Relaxed structures: Sc2AlGaO6

Hydrostatic pressure was applied to Sc2AlGaO6. The atoms and the lattice relaxed at each pressure.

Sc2AlGaO6 (Cm), at 4 GPa, relaxed in PBEsol:
{"group": "Cm", "cell": {"a": 11.592, "b": 3.027, "c": 6.328, "beta": 106.71}, "sites": [["Al", "2a", 0.1533, 0.5, 0.3214], ["Ga", "2a", 0.389, 0.5, 0.1881], ["O", "2a", 0.0229, 0.5, 0.7768], ["O", "2a", 0.161, 0, 0.5226], ["O", "2a", 0.1767, 0, 0.1515], ["O", "2a", 0.2984, 0.5, 0.8814], ["O", "2a", 0.3329, 0.5, 0.4406], ["O", "2a", 0.4833, 0, 0.221], ["Sc", "2a", 0.1336, 0, 0.8279], ["Sc", "2a", 0.3489, 0, 0.6686]]}

Sc2AlGaO6 (Cm), at 8 GPa, relaxed in PBEsol:
{"group": "Cm", "cell": {"a": 11.447, "b": 3.006, "c": 6.303, "beta": 106.51}, "sites": [["Al", "2a", 0.1532, 0.5, 0.322], ["Ga", "2a", 0.3867, 0.5, 0.1859], ["O", "2a", 0.0231, 0.5, 0.7821], ["O", "2a", 0.1585, 0, 0.5206], ["O", "2a", 0.1813, 0, 0.1533], ["O", "2a", 0.2969, 0.5, 0.8788], ["O", "2a", 0.3343, 0.5, 0.443], ["O", "2a", 0.4828, 0, 0.2168], ["Sc", "2a", 0.1344, 0, 0.8289], ["Sc", "2a", 0.3488, 0, 0.6686]]}

Sc2AlGaO6 (Cm), at 12 GPa, relaxed in PBEsol:
{"group": "Cm", "cell": {"a": 11.281, "b": 2.986, "c": 6.287, "beta": 106.12}, "sites": [["Al", "2a", 0.3471, 0, 0.6772], ["Ga", "2a", 0.1159, 0, 0.8177], ["O", "2a", 0.0178, 0.5, 0.7872], ["O", "2a", 0.164, 0, 0.5552], ["O", "2a", 0.2045, 0, 0.1248], ["O", "2a", 0.3134, 0.5, 0.8448], ["O", "2a", 0.3443, 0.5, 0.4812], ["O", "2a", 0.4768, 0, 0.209], ["Sc", "2a", 0.1512, 0.5, 0.333], ["Sc", "2a", 0.365, 0.5, 0.1698]]}
